Relaxed structures: InN

Hydrostatic pressure was applied to InN. The atoms and the lattice relaxed at each pressure.

InN (P63mc), relaxed in PBEsol+D3(BJ) (SIESTA):
{"group": "P6_3mc", "cell": {"a": 3.544, "c": 5.714}, "sites": [["In", "2b", "1/3", "2/3", 0.0003], ["N", "2b", "1/3", "2/3", 0.3797]]}

InN (P63mc), at 5 GPa, relaxed in PBEsol (Quantum ESPRESSO):
{"group": "P6_3mc", "cell": {"a": 3.493, "c": 5.635}, "sites": [["In", "2b", "1/3", "2/3", 0.0004], ["N", "2b", "1/3", "2/3", 0.3796]]}

InN (P63mc), at 5 GPa, relaxed in r2SCAN+D3(BJ) (VASP):
{"group": "P6_3mc", "cell": {"a": 3.504, "c": 5.643}, "sites": [["In", "2b", "1/3", "2/3", 0.0001], ["N", "2b", "1/3", "2/3", 0.3799]]}

InN (P63mc), at 5 GPa, relaxed in PBEsol+D3(BJ) (SIESTA):
{"group": "P6_3mc", "cell": {"a": 3.505, "c": 5.639}, "sites": [["In", "2b", "1/3", "2/3", 0.9999], ["N", "2b", "1/3", "2/3", 0.3801]]}

InN (P63mc), at 10 GPa, relaxed in PBEsol (Quantum ESPRESSO):
{"group": "P6_3mc", "cell": {"a": 3.46, "c": 5.576}, "sites": [["In", "2b", "1/3", "2/3", 0.0003], ["N", "2b", "1/3", "2/3", 0.3797]]}

InN (P63mc), at 10 GPa, relaxed in r2SCAN+D3(BJ) (VASP):
{"group": "P6_3mc", "cell": {"a": 3.472, "c": 5.585}, "sites": [["In", "2b", "1/3", "2/3", 0.9999], ["N", "2b", "1/3", "2/3", 0.3801]]}

InN (P63mc), at 10 GPa, relaxed in PBEsol+D3(BJ) (SIESTA):
{"group": "P6_3mc", "cell": {"a": 3.469, "c": 5.576}, "sites": [["In", "2b", "1/3", "2/3", 0.9997], ["N", "2b", "1/3", "2/3", 0.3803]]}

InN (P63mc), at 15 GPa, relaxed in PBEsol (Quantum ESPRESSO):
{"group": "P6_3mc", "cell": {"a": 3.431, "c": 5.521}, "sites": [["In", "2b", "1/3", "2/3", 0], ["N", "2b", "1/3", "2/3", 0.38]]}

InN (P63mc), at 15 GPa, relaxed in r2SCAN+D3(BJ) (VASP):
{"group": "P6_3mc", "cell": {"a": 3.445, "c": 5.532}, "sites": [["In", "2b", "1/3", "2/3", 0.9997], ["N", "2b", "1/3", "2/3", 0.3803]]}

InN (P63mc), at 15 GPa, relaxed in PBEsol+D3(BJ) (SIESTA):
{"group": "P6_3mc", "cell": {"a": 3.443, "c": 5.52}, "sites": [["In", "2b", "1/3", "2/3", 0.9995], ["N", "2b", "1/3", "2/3", 0.3805]]}

InN (P63mc), at 20 GPa, relaxed in PBEsol (Quantum ESPRESSO):
{"group": "P6_3mc", "cell": {"a": 3.406, "c": 5.471}, "sites": [["In", "2b", "1/3", "2/3", 0.9997], ["N", "2b", "1/3", "2/3", 0.3803]]}

InN (P63mc), at 20 GPa, relaxed in r2SCAN+D3(BJ) (VASP):
{"group": "P6_3mc", "cell": {"a": 3.421, "c": 5.483}, "sites": [["In", "2b", "1/3", "2/3", 0.9994], ["N", "2b", "1/3", "2/3", 0.3806]]}

InN (P63mc), at 20 GPa, relaxed in PBEsol+D3(BJ) (SIESTA):
{"group": "P6_3mc", "cell": {"a": 3.418, "c": 5.47}, "sites": [["In", "2b", "1/3", "2/3", 0.9992], ["N", "2b", "1/3", "2/3", 0.3807]]}
